Sb4S2Te3Se (Pm)

This crystal was built from Sb2STe2 (R-3m) by replacing 25% of the Te by Se in an ordered pattern.

How was it computed?
Our DFT code relaxed the cell in r2SCAN+D3(BJ), with our DFT code's soft PAW datasets, plane waves to 500 eV, Gaussian smearing of 0.02 eV. That geometry also served for the hybrid HSE06+D3(BJ) (VASP). A copy was also relaxed with rVV10 (our DFT code).

Computing times, on virtual CPUs of a shared AMD EPYC server
Method | k-points | One run
r2SCAN+D3(BJ) (our DFT code) | 6×3×3 | 79 s on 1 CPU
rVV10 (our DFT code) | 6×3×3 | 49 s on 1 CPU
HSE06+D3(BJ) (VASP) | 3×2×1 | not given
TPSSh (VASP) | 3×2×1 | not given
One run is the wall time to compute the 10-atom cell from scratch, at fixed geometry with those k-points, plus any analysis of its bands, orbitals and charges, which differs between methods.

Spin-orbit coupling is left out of the properties listed below, though the crystal holds Sb and Te. The formation energy's elemental references include the S8 molecule.

Where are the atoms?
data_Sb4S2Te3Se
_symmetry_space_group_name_H-M 'Pm'
_symmetry_Int_Tables_number 6
_cell_length_a 7.136
_cell_length_b 4.11
_cell_length_c 10.159
_cell_angle_alpha 90
_cell_angle_beta 103.4
_cell_angle_gamma 90
loop_
_atom_site_label
_atom_site_fract_x
_atom_site_fract_y
_atom_site_fract_z
S1 0.0094 0 0.9965
S2 0.4892 0.5 0.9974
Sb1 0.8917 0.5 0.1679
Sb2 0.3864 0 0.1681
Sb3 0.5999 0 0.8227
Sb4 0.1184 0.5 0.8314
Se1 0.2301 0 0.675
Te1 0.7135 0.5 0.6494
Te2 0.2762 0.5 0.347
Te3 0.7853 0 0.3447

What does the calculation predict?
Method | Band gap (eV) | Formation energy (eV/atom) | Volume per atom (Å³) | Bulk modulus (GPa)
r2SCAN+D3(BJ) | 0.37 | −0.233 | 28.99 | n/a
HSE06+D3(BJ) | 0.54 | n/a | n/a | n/a
rVV10 | 0.20 | −0.240 | 30.09 | 35

In r2SCAN+D3(BJ) the gap is direct in this ordered cell; the conduction edge is mainly Sb p and Te p.

What is known of its stability?
At 0 K, r2SCAN+D3(BJ) finds no imaginary vibration at the zone centre, though the machine-learned potential PET-MAD-S 1.6+D3(BJ) finds a vibration that is very soft or unstable.